Relaxed structures: Ga4P2AsSb

In Ga4P2AsSb, one As atom in 4 was replaced by Si or Sn. All runs used one cell of 32 atoms, in which the atoms and the lattice relaxed.

Ga4P2AsSb (Pm), relaxed in r2SCAN+D3(BJ)+SOC:
{"group": "Pm", "cell": {"a": 6.919, "b": 3.992, "c": 6.931, "beta": 109.36}, "sites": [["As", "1b", 0.1243, 0.5, 0.8742], ["Ga", "1a", 0.0158, 0, 0.0124], ["Ga", "1a", 0.493, 0, 0.4801], ["Ga", "1b", 0.4928, 0.5, 0.0182], ["Ga", "1b", 0.9987, 0.5, 0.4916], ["P", "1a", 0.1259, 0, 0.3741], ["P", "1b", 0.6248, 0.5, 0.3755], ["Sb", "1a", 0.6247, 0, 0.874]]}

Ga4P2AsSb (Pm), relaxed in HSE06:
{"group": "Pm", "cell": {"a": 6.97, "b": 4.021, "c": 6.981, "beta": 109.45}, "sites": [["As", "1b", 0.1246, 0.5, 0.8745], ["Ga", "1a", 0.0157, 0, 0.0122], ["Ga", "1a", 0.4929, 0, 0.4803], ["Ga", "1b", 0.4931, 0.5, 0.018], ["Ga", "1b", 0.9986, 0.5, 0.4915], ["P", "1a", 0.1258, 0, 0.374], ["P", "1b", 0.6247, 0.5, 0.3754], ["Sb", "1a", 0.6247, 0, 0.8742]]}

Si substituting for As in Ga4P2AsSb (Pm), 1 in 4, relaxed in r2SCAN:
32
Lattice="-4.6184 0 -6.6161 6.9205 7.9719 0.0049 6.9205 -7.9719 0.0049" pbc="T T T"
Sb 4.61 -4.012 -5.764
As 1.169 -1.984 -5.771
Sb -2.31 0.026 -5.769
Sb 4.584 -0.015 -5.772
Si 1.156 1.993 -5.759
As 8.07 1.993 -5.763
Sb 4.584 4.001 -5.772
As 1.169 5.97 -5.771
Ga 1.139 1.993 -3.329
Ga 4.626 -3.981 -3.163
Ga 1.134 -1.987 -3.244
Ga 8.055 -1.999 -3.239
Ga 4.62 0.015 -3.172
Ga 11.546 -0.005 -3.158
Ga 8.055 1.993 -3.235
Ga 4.62 3.971 -3.172
P 3.462 -5.979 -2.472
P 6.916 -3.994 -2.453
P 3.462 -1.986 -2.476
P -0.005 0.008 -2.458
P 6.916 -0.007 -2.464
P 3.443 1.993 -2.474
P 6.916 3.993 -2.464
P 3.462 5.972 -2.476
Ga 6.831 -3.983 -0.089
Ga 3.566 -1.982 -0.131
Ga 10.487 -2.004 -0.126
Ga 13.752 -0.003 -0.084
Ga 6.788 0.059 -0.087
Ga 3.641 1.993 -0.146
Ga 10.465 1.993 -0.121
Ga 6.788 3.927 -0.087

Si substituting for As in Ga4P2AsSb (Pm), 1 in 4, relaxed in PBEsol:
32
Lattice="-4.6053 0 -6.6067 6.8964 7.9453 0.0082 6.8964 -7.9453 0.0082" pbc="T T T"
As 1.165 -1.976 -5.756
Sb -2.304 0.03 -5.757
Sb 4.559 -0.017 -5.758
Sb 4.559 3.989 -5.758
As 1.165 5.948 -5.756
Sb 4.592 -4.003 -5.748
Si 1.156 1.986 -5.74
As 8.038 1.986 -5.745
Ga 1.134 1.986 -3.316
Ga 4.608 -3.968 -3.153
Ga 1.13 -1.978 -3.237
Ga 8.027 -1.995 -3.229
Ga 4.601 0.015 -3.164
Ga 8.026 1.986 -3.225
Ga 4.601 3.957 -3.164
Ga 11.505 -0.005 -3.145
P 3.447 -5.959 -2.468
P 3.448 -1.979 -2.471
P -0.004 0.01 -2.454
P 6.891 -0.008 -2.461
P 3.427 1.986 -2.469
P 6.891 3.98 -2.461
P 3.448 5.952 -2.471
P 6.892 -3.983 -2.446
Ga 6.808 -3.969 -0.088
Ga 3.555 -1.974 -0.131
Ga 10.451 -1.998 -0.123
Ga 13.704 -0.003 -0.079
Ga 6.761 0.06 -0.092
Ga 3.638 1.986 -0.148
Ga 10.426 1.986 -0.118
Ga 6.761 3.913 -0.092

Si substituting for As in Ga4P2AsSb (Pm), 1 in 4, relaxed in r2SCAN+D3(BJ)+SOC:
32
Lattice="-4.5959 0 -6.5841 6.8868 7.9306 0.0049 6.8868 -7.9306 0.0049" pbc="T T T"
Sb 4.588 -3.992 -5.735
As 1.164 -1.974 -5.741
Sb -2.299 0.027 -5.74
Sb 4.559 -0.016 -5.745
Si 1.152 1.983 -5.728
As 8.03 1.983 -5.732
Sb 4.559 3.981 -5.745
As 1.164 5.939 -5.741
Ga 1.134 1.983 -3.31
Ga 1.129 -1.975 -3.229
Ga 8.016 -1.99 -3.224
Ga 4.597 0.015 -3.157
Ga 8.016 1.983 -3.219
Ga 4.597 3.95 -3.157
Ga 4.604 -3.961 -3.146
Ga 11.491 -0.004 -3.141
P 3.444 -5.948 -2.462
P 3.445 -1.976 -2.466
P 6.883 -0.008 -2.455
P 3.425 1.983 -2.464
P 6.883 3.973 -2.455
P 3.445 5.941 -2.466
P 6.883 -3.974 -2.441
P -0.004 0.009 -2.446
Ga 6.798 -3.962 -0.088
Ga 3.551 -1.971 -0.131
Ga 10.437 -1.995 -0.126
Ga 13.684 -0.003 -0.083
Ga 6.754 0.058 -0.089
Ga 3.626 1.983 -0.147
Ga 10.414 1.983 -0.121
Ga 6.754 3.907 -0.089

Si substituting for As in Ga4P2AsSb (Pm), 1 in 4, relaxed in HSE06:
32
Lattice="-4.633 0 -6.6166 6.9604 7.9747 -0.0076 6.9604 -7.9747 -0.0076" pbc="T T T"
Sb 4.639 -4.014 -5.78
As 1.184 -1.981 -5.779
Sb -2.321 0.027 -5.772
Sb 4.619 -0.017 -5.788
Si 1.176 1.994 -5.765
As 8.126 1.994 -5.785
Sb 4.619 4.004 -5.788
As 1.184 5.968 -5.779
Ga 1.145 -1.985 -3.251
Ga 8.106 -2.002 -3.259
Ga 1.15 1.994 -3.33
Ga 8.108 1.994 -3.256
Ga 4.658 -3.982 -3.176
Ga 4.653 0.016 -3.185
Ga 11.618 -0.005 -3.183
Ga 4.653 3.971 -3.185
P 6.957 -3.995 -2.469
P 3.484 -1.986 -2.487
P -0.003 0.008 -2.461
P 6.961 -0.007 -2.484
P 3.466 1.994 -2.483
P 10.444 1.994 -2.491
P 6.961 3.995 -2.484
P 3.484 5.973 -2.487
Ga 6.87 -3.982 -0.1
Ga 3.593 -1.979 -0.137
Ga 10.554 -2.009 -0.145
Ga 13.831 -0.005 -0.108
Ga 6.836 0.059 -0.103
Ga 3.669 1.994 -0.149
Ga 10.531 1.994 -0.138
Ga 6.836 3.928 -0.103

Sn substituting for As in Ga4P2AsSb (Pm), 1 in 4, relaxed in r2SCAN:
32
Lattice="-4.6425 0 -6.6644 6.9525 8.0249 0.008 6.9525 -8.0249 0.008" pbc="T T T"
Sb 4.608 -4.018 -5.788
As 1.167 -1.996 -5.812
Sb -2.345 0.005 -5.796
Sb 4.628 -0.028 -5.822
Sn 1.172 2.006 -5.781
As 8.097 2.006 -5.799
Sb 4.628 4.041 -5.822
As 1.167 6.009 -5.812
Ga 1.148 -1.976 -3.279
Ga 8.101 -2.036 -3.271
Ga 8.101 2.006 -3.268
Ga 4.65 -4.013 -3.172
Ga 4.631 0.005 -3.203
Ga 11.602 0 -3.164
Ga 1.127 2.006 -3.2
Ga 4.631 4.008 -3.203
P 3.48 -2 -2.487
P 6.958 -0.028 -2.536
P 3.458 2.006 -2.499
P 10.431 2.006 -2.473
P 6.958 4.041 -2.536
P 3.48 6.012 -2.487
P 6.937 -4.007 -2.414
P -0.015 -0.005 -2.422
Ga 6.897 -0.064 -0.172
Ga 3.517 2.006 -0.186
Ga 6.897 4.077 -0.172
Ga 3.591 -1.978 -0.13
Ga 10.543 -2.035 -0.121
Ga 10.508 2.006 -0.115
Ga 6.842 -4.003 -0.047
Ga 13.795 -0.009 -0.039

Sn substituting for As in Ga4P2AsSb (Pm), 1 in 4, relaxed in PBEsol:
32
Lattice="-4.6286 0 -6.6547 6.9283 7.996 0.0103 6.9283 -7.996 0.0103" pbc="T T T"
Sb 4.59 -4.006 -5.772
As 1.164 -1.983 -5.797
Sb -2.338 0.008 -5.782
Sb 4.604 -0.031 -5.809
Sn 1.174 1.999 -5.76
As 8.066 1.999 -5.783
Sb 4.604 4.029 -5.809
As 1.164 5.981 -5.797
Ga 1.145 -1.966 -3.272
Ga 8.073 -2.032 -3.262
Ga 8.072 1.999 -3.262
Ga 4.633 -3.999 -3.162
Ga 4.611 0.004 -3.197
Ga 11.561 0.001 -3.152
Ga 1.12 1.999 -3.184
Ga 4.611 3.994 -3.197
P 3.466 -1.993 -2.483
P 6.932 -0.028 -2.538
P 3.444 1.999 -2.496
P 10.391 1.999 -2.467
P 6.932 4.026 -2.538
P 3.466 5.991 -2.483
P 6.913 -3.993 -2.406
P -0.015 -0.005 -2.416
Ga 6.871 -0.062 -0.182
Ga 3.516 1.999 -0.186
Ga 6.871 4.06 -0.182
Ga 3.581 -1.969 -0.13
Ga 10.509 -2.029 -0.12
Ga 10.469 1.999 -0.113
Ga 6.817 -3.987 -0.044
Ga 13.746 -0.011 -0.034

Sn substituting for As in Ga4P2AsSb (Pm), 1 in 4, relaxed in r2SCAN+D3(BJ)+SOC:
32
Lattice="-4.6058 0 -6.6072 6.9169 8.0083 -0.0055 6.9169 -8.0083 -0.0055" pbc="T T T"
Sb 4.6 -4.001 -5.756
As 1.177 -1.992 -5.771
Sb -2.317 -0.003 -5.75
Sb 4.617 -0.026 -5.794
As 8.068 2.002 -5.771
Sb 4.617 4.03 -5.794
As 1.177 5.996 -5.771
Sn 1.186 2.002 -5.744
Ga 1.152 -1.972 -3.26
Ga 8.069 -2.033 -3.266
Ga 8.066 2.002 -3.26
Ga 4.631 -4.004 -3.155
Ga 4.616 0.001 -3.192
Ga 11.547 -0.001 -3.161
Ga 1.114 2.002 -3.17
Ga 4.616 4.003 -3.192
P 3.468 -6.006 -2.474
P 3.47 -1.995 -2.478
P 6.933 -0.03 -2.536
P 3.456 2.002 -2.493
P 6.933 4.034 -2.536
P 3.47 5.999 -2.478
P 6.91 -3.997 -2.409
P -0.007 -0.007 -2.404
Ga 6.854 -0.065 -0.184
Ga 3.467 2.002 -0.185
Ga 6.854 4.069 -0.184
Ga 6.801 -3.997 -0.052
Ga 3.573 -1.979 -0.132
Ga 10.49 -2.025 -0.138
Ga 13.718 -0.007 -0.058
Ga 10.451 2.002 -0.131

Sn substituting for As in Ga4P2AsSb (Pm), 1 in 4, relaxed in HSE06:
32
Lattice="-4.6448 0 -6.6629 6.9719 8.0531 -0.0031 6.9719 -8.0531 -0.0031" pbc="T T T"
Sb 4.632 -4.028 -5.801
As 1.18 -2.001 -5.817
Sb -2.34 0.001 -5.798
Sb 4.651 -0.026 -5.836
Sn 1.189 2.013 -5.784
As 8.13 2.013 -5.816
Sb 4.651 4.053 -5.836
As 1.18 6.027 -5.817
Ga 1.158 -1.982 -3.283
Ga 8.13 -2.045 -3.286
Ga 8.13 2.013 -3.285
Ga 4.667 -4.027 -3.182
Ga 4.65 0.003 -3.216
Ga 11.639 0 -3.185
Ga 1.129 2.013 -3.199
Ga 4.65 4.024 -3.216
P 6.984 -0.028 -2.553
P 6.984 4.055 -2.553
P 3.493 -6.04 -2.491
P 3.494 -2.007 -2.497
P 3.476 2.013 -2.511
P 3.494 6.033 -2.497
P 6.961 -4.019 -2.427
P -0.011 -0.007 -2.424
Ga 6.915 -0.066 -0.185
Ga 3.514 2.013 -0.192
Ga 6.915 4.092 -0.185
Ga 6.86 -4.018 -0.054
Ga 3.599 -1.985 -0.134
Ga 10.571 -2.041 -0.137
Ga 13.832 -0.009 -0.057
Ga 10.537 2.013 -0.128
